Relaxed structures: NaNbO3

One point defect at a time was put into NaNbO3: O vacancy; F interstitial. The perfect cell has 40 atoms. Its lattice was held, and the atoms relaxed.

A neutral O vacancy in NaNbO3 (R3c), 40-atom cell, spin-polarized, relaxed in r2SCAN (doubtful: the cells may differ in a second way, such as a distortion that only some of them made, so their differences needn't come from the stated change):
39
Lattice="0 -6.3384 -4.5879 -5.4892 3.1692 -4.5879 5.4892 3.1692 -4.5879" pbc="T T T"
Na 0.01 0.014 -10.574
O -2.426 0.018 -10.391
O 1.182 2.097 -10.296
O 2.771 -0.185 -10.094
Nb -2.723 1.582 -9.161
Nb 0.003 -3.101 -9.124
Nb 2.697 1.572 -9.13
O 0.007 -1.277 -8.503
O 1.545 -3.727 -8.196
Na 0.051 3.153 -8.165
Na -2.828 -1.616 -8.078
O -3.959 0.474 -8.079
O -1.215 5.22 -8.064
O -3.99 -3.67 -7.99
O 5.137 -1.605 -8.032
O -1.248 1.145 -7.97
O -1.161 -3.902 -7.857
Na 2.79 -1.588 -7.912
O 1.53 0.971 -7.707
Nb -0.026 -0.103 -6.96
Nb -2.724 4.702 -6.875
Nb 2.691 4.702 -6.88
O 1.192 3.768 -6.102
O -1.524 -0.803 -6.037
O 1.19 -1.03 -5.82
Na -2.77 1.501 -5.849
O -5.139 1.596 -5.778
O -1.565 3.606 -5.756
O 3.974 3.656 -5.807
O 1.203 -5.233 -5.741
O 3.943 -0.489 -5.74
Na 2.759 1.587 -5.622
Na -0.092 -3.207 -5.527
O -2.712 0.221 -3.781
O -1.192 -2.113 -3.508
O 2.335 -0.007 -3.468
Na -0.062 -0.012 -3.212
Nb -0.006 -3.171 -2.307
Nb -0.003 -0.012 -0.015

A neutral O vacancy in NaNbO3 (R3c), 40-atom cell, spin-polarized, relaxed in PBEsol (doubtful: the cells may differ in a second way, such as a distortion that only some of them made, so their differences needn't come from the stated change):
39
Lattice="0 -6.3381 -4.5722 -5.4889 3.169 -4.5722 5.4889 3.169 -4.5722" pbc="T T T"
Na 0.011 0.022 -10.522
O -2.443 0.016 -10.349
O 1.202 2.109 -10.279
O 2.764 -0.181 -10.061
Nb -0.001 -3.094 -9.11
Nb -2.736 1.582 -9.137
Nb 2.717 1.582 -9.121
O 0.002 -1.295 -8.447
O 1.521 -3.753 -8.148
O -3.976 0.491 -8.056
Na 0.047 3.158 -8.129
O -4.002 -3.685 -7.958
Na -2.839 -1.613 -8.042
O 5.146 -1.604 -8.004
O -1.231 5.238 -8.04
Na 2.793 -1.589 -7.919
O -1.257 1.125 -7.927
O -1.186 -3.901 -7.842
O 1.506 0.962 -7.7
Nb -0.016 -0.088 -6.955
Nb 5.48 -0.007 -6.87
Nb -2.734 4.708 -6.863
Nb 2.709 4.713 -6.865
O -1.505 -0.813 -5.988
O 1.204 3.773 -6.047
O 1.207 -1.001 -5.789
Na -2.781 1.514 -5.824
O -5.155 1.592 -5.751
O -1.54 3.613 -5.75
O 3.987 3.673 -5.788
O 1.219 -5.252 -5.711
O 3.96 -0.508 -5.706
Na 2.778 1.587 -5.636
Na -0.079 -3.208 -5.531
O -2.728 0.209 -3.75
O -1.21 -2.123 -3.477
O 2.352 -0.012 -3.449
Na -0.053 -0.023 -3.22
Nb -0.002 -0.014 -0.013

A neutral F interstitial in NaNbO3 (R3c), 40-atom cell, spin-polarized, relaxed in r2SCAN:
41
Lattice="0 -6.3384 -4.5879 -5.4892 3.1692 -4.5879 5.4892 3.1692 -4.5879" pbc="T T T"
F -1.176 -0.176 -11.992
Nb -0.031 3.063 -11.454
Nb -2.84 -1.573 -11.319
Nb 2.73 -1.542 -11.343
O 1.143 -1.997 -10.434
O 1.14 2.098 -10.347
O -2.737 -0.118 -10.118
Na -0.059 0.029 -10.011
Nb 0.009 -3.148 -9.061
Nb 2.74 1.613 -9.065
Nb 0.029 6.256 -9.137
Nb -2.731 1.642 -9.031
O -0.823 4.559 -8.972
O -3.888 -3.603 -8.181
O -1.13 1.161 -8.16
O 1.613 -3.565 -8.133
O -0.377 -1.535 -8.123
O 1.564 0.505 -8.076
O 2.428 3.228 -8.086
Na 2.8 -1.563 -7.936
O -3.863 0.709 -7.889
Na -2.795 -1.488 -7.841
Na 0.116 3.049 -7.686
Nb -0.021 0.007 -6.76
O 1.087 -5.356 -5.982
O 3.855 -0.674 -6.039
O -5.085 1.723 -6.005
O -2.412 -3.07 -5.86
O -1.618 -0.42 -5.854
O -1.549 3.69 -5.872
O 1.12 -1.071 -5.753
O 0.35 1.634 -5.809
Na 2.729 1.545 -5.651
O 3.861 3.752 -5.671
Na 0.021 -3.153 -5.591
Na -2.764 1.584 -5.546
O -0.061 -4.515 -3.721
O -1.188 -2.031 -3.562
O 2.441 0.175 -3.64
O -1.157 2.086 -3.496
Na 0.03 -0.03 -3.344

A neutral F interstitial in NaNbO3 (R3c), 40-atom cell, spin-polarized, relaxed in PBEsol:
41
Lattice="0 -6.3381 -4.5722 -5.4889 3.169 -4.5722 5.4889 3.169 -4.5722" pbc="T T T"
F -1.189 -0.089 -11.909
Nb -0.024 3.061 -11.423
Nb -2.823 -1.586 -11.315
Nb 2.74 -1.537 -11.327
O 1.181 -2.023 -10.376
O 1.148 2.094 -10.309
O -2.794 -0.122 -10.079
Na -0.021 0.019 -9.976
Nb 0.019 -3.151 -9.055
Nb 0.006 6.269 -9.08
Nb -2.74 1.625 -9.024
Nb 2.747 1.613 -9.048
O -0.902 4.617 -8.854
O -3.903 -3.616 -8.123
O 1.613 -3.592 -8.102
O -0.345 -1.537 -8.086
O -1.147 1.129 -8.132
O 2.449 3.234 -8.06
O 1.551 0.53 -8.039
Na -2.792 -1.494 -7.851
Na 2.761 -1.544 -7.912
O -3.887 0.741 -7.824
Na 0.121 3.04 -7.716
Nb -0.025 0.005 -6.751
O 3.866 -0.678 -5.994
O -5.147 1.676 -5.918
O -1.501 3.728 -5.859
O -2.42 -3.067 -5.831
O -1.616 -0.429 -5.829
O 0.333 1.638 -5.793
O 1.129 -1.058 -5.731
Na 2.736 1.544 -5.664
O 3.912 3.779 -5.676
Na 0.029 -3.167 -5.623
Na -2.781 1.602 -5.562
O -0.036 -4.506 -3.733
O 2.442 0.153 -3.623
O -1.198 -2.049 -3.534
O -1.168 2.109 -3.491
Na 0.024 -0.04 -3.324
O 1.149 0.904 -1.378
